Orthorhombic Sr4SeTeS2 from first principles

This crystal was modelled from Ba4SeTe3 (Cmmm) by replacing Ba by Sr, then replacing 66.7% of the Te by S in an ordered pattern.

Structure relaxed by HSE06 in our DFT code. Relaxed separately: r2SCAN (our DFT code), the hybrid HISS+SOC (our DFT code) and LDA+SOC (our DFT code).

Computing times, on virtual CPUs of a shared AMD EPYC server
Method | k-points | One run
HSE06 (our DFT code) | 4×4×6 | 48 s on 4 CPUs
r2SCAN (our DFT code) | 4×4×6 | 57 s on 1 CPU
LDA+SOC (our DFT code) | 4×4×6 | 55 s on 1 CPU
r2SCAN+rVV10 (our DFT code) | 4×4×6 | 35 s on 1 CPU
TASK (VASP) | 4×4×6 | not given
HISS+SOC (our DFT code) | 2×2×4 | 3 min on 2 CPUs
One run is the wall time to compute the 8-atom cell from scratch, at fixed geometry with those k-points, plus any analysis of its bands, orbitals and charges, which differs between methods. Semilocal runs correct the energies, forces and stresses of HISS+SOC (our DFT code) for a coarse k-mesh, and a single run's time leaves them out.

The formation energy's elemental references include the S8 molecule. HISS is a doubly range-separated hybrid on PBE, with exact exchange only at middle range.

The crystal is orthorhombic (Cmmm). Its primitive cell in POSCAR format:
Sr4SeTeS2
1.0
-7.6895 0.002 0
2.5606 -7.2506 0
0 0 4.4346
Se Te S Sr
1 1 2 4
Direct
0 0 0.5
0.5 0.5 0.5
0 0.5 0
0.5 0 0
0.2399 0.2399 0
0.7601 0.7601 0
0.7547 0.2453 0.5
0.2453 0.7547 0.5

At 0 K, HSE06 finds no imaginary vibration at the zone centre. Its HSE06 energy of mixing from Sr4SeTe3 and Sr4SeS3 in the Cmmm structure is +49 meV/atom.

Property | Method and value
Band gap (eV) | HSE06 gives 2.84, r2SCAN gives 2.44, HISS+SOC gives 2.98, LDA+SOC gives 1.52
Formation energy (eV/atom) | HSE06 gives −2.163, r2SCAN gives −2.291, LDA+SOC gives −2.083
Volume per atom (Å³) | HSE06 gives 30.90, r2SCAN gives 31.01, HISS+SOC gives 30.74, LDA+SOC gives 28.78
Bulk modulus (GPa) | HISS+SOC gives 46, LDA+SOC gives 50
Harmonic-mean hole mass (m_e) | r2SCAN gives 0.48, HISS+SOC gives 0.44, LDA+SOC gives 0.35
Shear modulus (GPa) | HISS+SOC gives 30, LDA+SOC gives 31

In HSE06 the gap is direct.